Relaxed structures: PdCu

The amount of Mg in PdCu was varied, by putting it in place of one Pd atom in cells of 32, 16 and 8 atoms. In each cell the atoms and the lattice relaxed.

PdCu (Pm-3m), relaxed in r2SCAN+rVV10 (VASP):
{"group": "Pm-3m", "cell": {"a": 2.973}, "sites": [["Cu", "1b", 0.5, 0.5, 0.5], ["Pd", "1a", 0, 0, 0]]}

PdCu (Pm-3m), relaxed in HSEsol (our DFT code):
{"group": "Pm-3m", "cell": {"a": 2.963}, "sites": [["Cu", "1b", 0.5, 0.5, 0.5], ["Pd", "1a", 0, 0, 0]]}

PdCu (Pm-3m), relaxed in optB88-vdW (CP2K):
{"group": "Pm-3m", "cell": {"a": 3.031}, "sites": [["Cu", "1b", 0.5, 0.5, 0.5], ["Pd", "1a", 0, 0, 0]]}

Mg substituting for Pd in PdCu (Pm-3m), 6.25% Mg, relaxed in r2SCAN (our DFT code):
{"group": "Fm-3m", "cell": {"a": 11.932}, "sites": [["Cu", "32f", 0.1247, 0.1247, 0.3753], ["Cu", "32f", 0.1267, 0.1267, 0.1267], ["Mg", "4a", 0, 0, 0], ["Pd", "4b", 0, 0, 0.5], ["Pd", "8c", 0.25, 0.25, 0.25], ["Pd", "24d", 0, 0.25, 0.25], ["Pd", "24e", 0, 0, 0.247]]}

Mg substituting for Pd in PdCu (Pm-3m), 6.25% Mg, relaxed in PBEsol (our DFT code):
{"group": "Fm-3m", "cell": {"a": 11.864}, "sites": [["Cu", "32f", 0.1248, 0.1248, 0.3752], ["Cu", "32f", 0.1266, 0.1266, 0.1266], ["Mg", "4a", 0, 0, 0], ["Pd", "4b", 0, 0, 0.5], ["Pd", "8c", 0.25, 0.25, 0.25], ["Pd", "24d", 0, 0.25, 0.25], ["Pd", "24e", 0, 0, 0.2477]]}

Mg substituting for Pd in PdCu (Pm-3m), 6.25% Mg, relaxed in HSE06 (our DFT code):
{"group": "Fm-3m", "cell": {"a": 12.015}, "sites": [["Cu", "32f", 0.1247, 0.1247, 0.3753], ["Cu", "32f", 0.1269, 0.1269, 0.1269], ["Mg", "4a", 0, 0, 0], ["Pd", "4b", 0, 0, 0.5], ["Pd", "8c", 0.25, 0.25, 0.25], ["Pd", "24d", 0, 0.25, 0.25], ["Pd", "24e", 0, 0, 0.2466]]}

Mg substituting for Pd in PdCu (Pm-3m), 6.25% Mg, relaxed in HSEsol (our DFT code):
{"group": "Fm-3m", "cell": {"a": 11.866}, "sites": [["Cu", "32f", 0.1247, 0.1247, 0.3753], ["Cu", "32f", 0.1268, 0.1268, 0.1268], ["Mg", "4a", 0, 0, 0], ["Pd", "4b", 0, 0, 0.5], ["Pd", "8c", 0.25, 0.25, 0.25], ["Pd", "24d", 0, 0.25, 0.25], ["Pd", "24e", 0, 0, 0.247]]}

Mg substituting for Pd in PdCu (Pm-3m), 12.5% Mg, relaxed in r2SCAN (our DFT code):
{"group": "Pm-3m", "cell": {"a": 5.973}, "sites": [["Cu", "8g", 0.2527, 0.2527, 0.2527], ["Mg", "1a", 0, 0, 0], ["Pd", "1b", 0.5, 0.5, 0.5], ["Pd", "3c", 0, 0.5, 0.5], ["Pd", "3d", 0, 0, 0.5]]}

Mg substituting for Pd in PdCu (Pm-3m), 12.5% Mg, relaxed in PBEsol (our DFT code):
{"group": "Pm-3m", "cell": {"a": 5.94}, "sites": [["Cu", "8g", 0.2528, 0.2528, 0.2528], ["Mg", "1a", 0, 0, 0], ["Pd", "1b", 0.5, 0.5, 0.5], ["Pd", "3c", 0, 0.5, 0.5], ["Pd", "3d", 0, 0, 0.5]]}

Mg substituting for Pd in PdCu (Pm-3m), 12.5% Mg, relaxed in HSE06 (our DFT code):
{"group": "Pm-3m", "cell": {"a": 6.015}, "sites": [["Cu", "8g", 0.253, 0.253, 0.253], ["Mg", "1a", 0, 0, 0], ["Pd", "1b", 0.5, 0.5, 0.5], ["Pd", "3c", 0, 0.5, 0.5], ["Pd", "3d", 0, 0, 0.5]]}

Mg substituting for Pd in PdCu (Pm-3m), 12.5% Mg, relaxed in HSEsol (our DFT code):
{"group": "Pm-3m", "cell": {"a": 5.941}, "sites": [["Cu", "8g", 0.253, 0.253, 0.253], ["Mg", "1a", 0, 0, 0], ["Pd", "1b", 0.5, 0.5, 0.5], ["Pd", "3c", 0, 0.5, 0.5], ["Pd", "3d", 0, 0, 0.5]]}

Mg substituting for Pd in PdCu (Pm-3m), 25% Mg, relaxed in r2SCAN (our DFT code):
{"group": "Im-3m", "cell": {"a": 5.987}, "sites": [["Cu", "8c", 0.25, 0.25, 0.25], ["Mg", "2a", 0, 0, 0], ["Pd", "6b", 0, 0, 0.5]]}

Mg substituting for Pd in PdCu (Pm-3m), 25% Mg, relaxed in PBEsol (our DFT code):
{"group": "Im-3m", "cell": {"a": 5.956}, "sites": [["Cu", "8c", 0.25, 0.25, 0.25], ["Mg", "2a", 0, 0, 0], ["Pd", "6b", 0, 0, 0.5]]}

Mg substituting for Pd in PdCu (Pm-3m), 25% Mg, relaxed in PBEsol+SOC (VASP):
{"group": "Im-3m", "cell": {"a": 5.957}, "sites": [["Cu", "8c", 0.25, 0.25, 0.25], ["Mg", "2a", 0, 0, 0], ["Pd", "6b", 0, 0, 0.5]]}

Mg substituting for Pd in PdCu (Pm-3m), 25% Mg, relaxed in mBEEF (VASP):
{"group": "Im-3m", "cell": {"a": 5.967}, "sites": [["Cu", "8c", 0.25, 0.25, 0.25], ["Mg", "2a", 0, 0, 0], ["Pd", "6b", 0, 0, 0.5]]}

Mg substituting for Pd in PdCu (Pm-3m), 25% Mg, relaxed in r2SCAN+rVV10 (VASP):
{"group": "Im-3m", "cell": {"a": 5.97}, "sites": [["Cu", "8c", 0.25, 0.25, 0.25], ["Mg", "2a", 0, 0, 0], ["Pd", "6b", 0, 0, 0.5]]}

Mg substituting for Pd in PdCu (Pm-3m), 25% Mg, relaxed in HSE06 (our DFT code):
{"group": "Im-3m", "cell": {"a": 6.032}, "sites": [["Cu", "8c", 0.25, 0.25, 0.25], ["Mg", "2a", 0, 0, 0], ["Pd", "6b", 0, 0, 0.5]]}

Mg substituting for Pd in PdCu (Pm-3m), 25% Mg, relaxed in HSEsol (our DFT code):
{"group": "Im-3m", "cell": {"a": 5.959}, "sites": [["Cu", "8c", 0.25, 0.25, 0.25], ["Mg", "2a", 0, 0, 0], ["Pd", "6b", 0, 0, 0.5]]}

Mg substituting for Pd in PdCu (Pm-3m), 25% Mg, relaxed in optB88-vdW (CP2K):
{"group": "Im-3m", "cell": {"a": 6.09}, "sites": [["Cu", "8c", 0.25, 0.25, 0.25], ["Mg", "2a", 0, 0, 0], ["Pd", "6b", 0, 0, 0.5]]}
